Relaxed structures: VCo2NiSi2

Films of VCo2NiSi2 with (010) faces were cut to different thicknesses. Each has the bulk's composition, and bare surfaces. Indices refer to the conventional cell of the ordered crystal (P21/m). The in-plane lattice was held at the bulk's, and all atoms relaxed.

The (010) surface of VCo2NiSi2 (P21/m), 3.5 Å film, relaxed in PBEsol (Quantum ESPRESSO):
12
Lattice="6.8654 0.0054 0 -0.0164 5.5286 0 0 0 14.7716" pbc="T T F"
Co 6.247 1.215 6.371
Si 6.449 3.633 6.449
Co 4.292 4.68 6.421
Si 3.762 1.453 6.468
Ni 1.88 2.825 6.781
V 1.463 5.518 6.784
V 5.386 0.016 7.988
Ni 4.968 2.709 7.991
Si 0.4 1.901 8.322
Si 3.087 4.081 8.304
Co 2.557 0.854 8.351
Co 0.602 4.319 8.401

The (010) surface of VCo2NiSi2 (P21/m), 5.3 Å film, relaxed in PBEsol (Quantum ESPRESSO):
18
Lattice="6.8654 0.0054 0 -0.0164 5.5286 0 0 0 16.5432" pbc="T T F"
Si 6.186 3.683 6.317
Co 6.234 1.341 6.415
Si 3.936 1.663 6.387
Co 4.162 4.871 6.54
Ni 1.904 2.795 6.64
V 1.358 5.441 6.74
V 5.469 0.036 8.272
Co 2.851 0.918 8.272
Si 0.582 1.772 8.272
Ni 4.986 2.808 8.272
Co 0.488 4.041 8.272
Si 2.958 4.044 8.272
V 1.358 5.441 9.803
Ni 1.904 2.795 9.904
Co 4.162 4.871 10.003
Co 6.234 1.341 10.128
Si 3.936 1.663 10.156
Si 6.186 3.683 10.226

The (010) surface of VCo2NiSi2 (P21/m), 7.1 Å film, relaxed in PBEsol (Quantum ESPRESSO):
24
Lattice="6.8654 0.0054 0 -0.0164 5.5286 0 0 0 18.3147" pbc="T T F"
Si 3.946 1.595 6.307
Co 6.204 1.111 6.386
Si 6.19 3.496 6.376
Ni 1.967 2.749 6.594
Co 4.164 4.737 6.557
V 1.298 5.231 6.71
Si 0.725 1.609 8.137
Co 2.916 0.813 8.168
Ni 4.858 2.803 8.238
V 5.459 5.524 8.172
Co 0.489 3.845 8.329
Si 2.848 4.03 8.289
Si 4 1.504 10.026
Co 6.36 1.689 9.985
V 1.39 0.01 10.143
Ni 1.991 2.731 10.077
Co 3.933 4.721 10.147
Si 6.123 3.925 10.178
V 5.551 0.303 11.605
Ni 4.882 2.785 11.721
Co 2.685 0.797 11.758
Si 0.659 2.038 11.939
Co 0.645 4.423 11.929
Si 2.903 3.939 12.007
